Crystal record: ScSb3Se2Te4 (Pm)

ScSb3Se2Te4 was modelled from BiSb3Se2Te4 (Pm; itself made from Sb2Te3 by substitution) by replacing Bi by Sc.

How was it computed?
PBE+D3(BJ): plane-wave DFT (VASP), gave the structure
PET-OMat-S+D3(BJ): machine-learned potential, relaxed for itself

Computing times, on virtual CPUs of a shared server
Method | k-points | One run
PBE+D3(BJ) (VASP) | 3×6×3 | 2.8 min on 1 CPU
PET-OMat-S+D3(BJ) | n/a | under 1 s on 1 CPU
One run is the wall time to compute the 10-atom cell from scratch, at fixed geometry with those k-points, plus any analysis of its bands, orbitals and charges, which differs between methods.

Spin-orbit coupling is left out of the properties listed below, though the crystal holds Te.

Where are the atoms?
data_ScSb3Se2Te4
_symmetry_space_group_name_H-M 'Pm'
_symmetry_Int_Tables_number 6
_cell_length_a 7.216
_cell_length_b 4.132
_cell_length_c 10.022
_cell_angle_alpha 90
_cell_angle_beta 104.17
_cell_angle_gamma 90
loop_
_atom_site_label
_atom_site_fract_x
_atom_site_fract_y
_atom_site_fract_z
Se1 0.7949 0 0.3446
Se2 0.2697 0.5 0.3545
Sb1 0.6013 0 0.8002
Sb2 0.4008 0 0.2098
Sb3 0.1008 0.5 0.8008
Te1 0.2079 0 0.6226
Te2 0.9982 0 0.0195
Te3 0.709 0.5 0.6218
Te4 0.5153 0.5 0.0157
Sc1 0.9021 0.5 0.2103

Sc has 3 Se at 2.68 to 2.69 and 3 Te at 2.99 to 3.01 Å.

What is known of its stability?
At 0 K, PET-OMat-S+D3(BJ) finds no imaginary vibration in a supercell of 80 atoms.

What does the calculation predict?
Property | PBE+D3(BJ) | PET-OMat-S+D3(BJ)
Band gap (eV) | 0.43 | n/a
Formation energy (eV/atom) | −0.475 | −0.477
Volume per atom (Å³) | 28.97 | 29.14
Bulk modulus (GPa) | n/a | 37
Harmonic-mean hole mass (m_e) | 0.13 | n/a

In PBE+D3(BJ) the gap is indirect; the valence edge is mainly Te p, Se p and Sb s.